Relaxed structures: BaSr2S3

In BaSr2S3, every Sr atom was replaced by Ca or Pb. Each began in the structure of BaSr2S3, and the atoms and the lattice relaxed within its symmetry.

BaSr2S3 (P-3m1), relaxed in PBEsol (Quantum ESPRESSO):
{"group": "P-3m1", "cell": {"a": 4.304, "c": 10.57}, "sites": [["Ba", "1a", 0, 0, 0], ["S", "1b", 0, 0, 0.5], ["S", "2d", "1/3", "2/3", 0.1797], ["Sr", "2d", "1/3", "2/3", 0.6602]]}

BaCa2S3 (P-3m1), held on the lattice of BaSr2S3, relaxed in PBEsol (Quantum ESPRESSO):
{"group": "P-3m1", "cell": {"a": 4.304, "c": 10.57}, "sites": [["Ba", "1a", 0, 0, 0], ["Ca", "2d", "1/3", "2/3", 0.6556], ["S", "1b", 0, 0, 0.5], ["S", "2d", "1/3", "2/3", 0.1896]]}
